Crystal record: Co3Ag2Sn (C2/m)

Co3Ag2Sn was derived from Co3Ag2Al (C2/m; itself made from Ag by substitution) by replacing Al by Sn.

Method
Our DFT code relaxed the cell in PBEsol, with our DFT code's soft PAW datasets, plane waves to 420 eV, Gaussian smearing of 0.1 eV. A copy was also relaxed with the machine-learned potential PET-OMat-S and r2SCAN (our DFT code).

Computing times, on virtual CPUs of a shared AMD EPYC server
Method | k-points | One run
PBEsol (our DFT code) | 13×6×13 | 77 s on 2 CPUs
r2SCAN (our DFT code) | 13×6×13 | 2.8 min on 2 CPUs
r2SCAN (VASP) | 13×6×13 | not given
PET-OMat-S | n/a | under 1 s on 1 CPU
PBEsol+DMFT (w2dynamics) | 12×12×6 | not given
One run is the wall time to compute the 6-atom cell from scratch, at fixed geometry with those k-points, plus any analysis of its bands, orbitals and charges, which differs between methods. DMFT's k-points and times are for primitive cells, which can have fewer atoms, and one run covers its bands and all the iterations of its loop.

The density of states is a broadened average over interpolated bands, and can be 20% or more from the value at the Fermi level itself. Bulk Co3Ag2Sn was computed with parallel spins. At its relaxed geometry under PBEsol, the lower of two antiparallel starts ends within 15 meV per magnetic atom, so the true order is left open.

Properties
Property | PBEsol | PET-OMat-S | r2SCAN
Formation energy (eV/atom) | 0.265 | 0.270 | 0.265
Spin moment per atom (μB) | 0.82 | n/a | 0.97
Volume per atom (Å³) | 14.38 | 15.25 | 15.05
Bulk modulus (GPa) | 139 | 104 | 116
Density of states at E_F (states/eV per atom) | 0.87 | n/a | 0.53

It has no band gap in PBEsol, and the states at the Fermi level are mainly Co d. The hybrid HSE12s in our DFT code has no result, as it relaxes the parent to another structure. The hybrid HSE06 in our DFT code has no result, as it relaxes the parent to another structure. Dynamical mean-field theory (PBEsol+DMFT in w2dynamics; U = 7.3 eV and J = 0.88 eV on Co d) describes the paramagnet at 600 K. Such results depend on U and J. The paramagnet is a bad metal, in which d electrons of Co scatter too strongly to form quasiparticles, so it has no mass enhancement. It has unscreened d moments of up to 1.6 μB.

Stability
At 0 K, PBEsol finds no imaginary vibration at the zone centre. In PBEsol it is unstable against its elements.

Structure
data_Co3Ag2Sn
_symmetry_space_group_name_H-M 'C2/m'
_symmetry_Int_Tables_number 12
_cell_length_a 9.402
_cell_length_b 2.931
_cell_length_c 6.752
_cell_angle_alpha 90
_cell_angle_beta 111.96
_cell_angle_gamma 90
loop_
_atom_site_label
_atom_site_fract_x
_atom_site_fract_y
_atom_site_fract_z
Sn1 0 0 0
Co1 0 0 0.5
Co2 0.3487 0 0.6244
Ag1 0.3177 0 0.1956